Relaxed structures: CSi2

A uniaxial stress strained CSi2 along [11-20]. Positive strain is tensile. The atoms and the rest of the lattice relaxed, so that the only stress is the imposed one.

CSi2 (P-3m1), -0.75% uniaxial strain along [11-20], relaxed in PBEsol (Quantum ESPRESSO):
{"group": "C2/m", "cell": {"a": 5.535, "b": 3.172, "c": 8.661, "beta": 90.1}, "sites": [["C", "4i", 0.1672, 0.5, 0.2936], ["Si", "4i", 0.0001, 0, 0.363], ["Si", "4i", 0.166, 0.5, 0.0751]]}

CSi2 (P-3m1), +0.75% uniaxial strain along [11-20], relaxed in PBEsol (Quantum ESPRESSO):
{"group": "C2/m", "cell": {"a": 5.541, "b": 3.22, "c": 8.608, "beta": 90.08}, "sites": [["C", "4i", 0.1662, 0.5, 0.7067], ["Si", "4i", 0.0001, 0, 0.3623], ["Si", "4i", 0.1671, 0.5, 0.9266]]}

CSi2 (P-3m1), +1.5% uniaxial strain along [11-20], relaxed in PBEsol (Quantum ESPRESSO):
{"group": "C2/m", "cell": {"a": 5.539, "b": 3.244, "c": 8.589, "beta": 90.16}, "sites": [["C", "4i", 0.1655, 0.5, 0.7068], ["Si", "4i", 0.0004, 0, 0.3621], ["Si", "4i", 0.1677, 0.5, 0.9272]]}

CSi2 (P-3m1), +1.5% uniaxial strain along [11-20], other dimensions held, relaxed in PBEsol (Quantum ESPRESSO):
{"group": "C2/m", "cell": {"a": 5.536, "b": 3.244, "c": 8.64, "beta": 90.0}, "sites": [["C", "4i", 0.1655, 0.5, 0.7071], ["Si", "4i", 0.0001, 0, 0.3622], ["Si", "4i", 0.1679, 0.5, 0.9269]]}
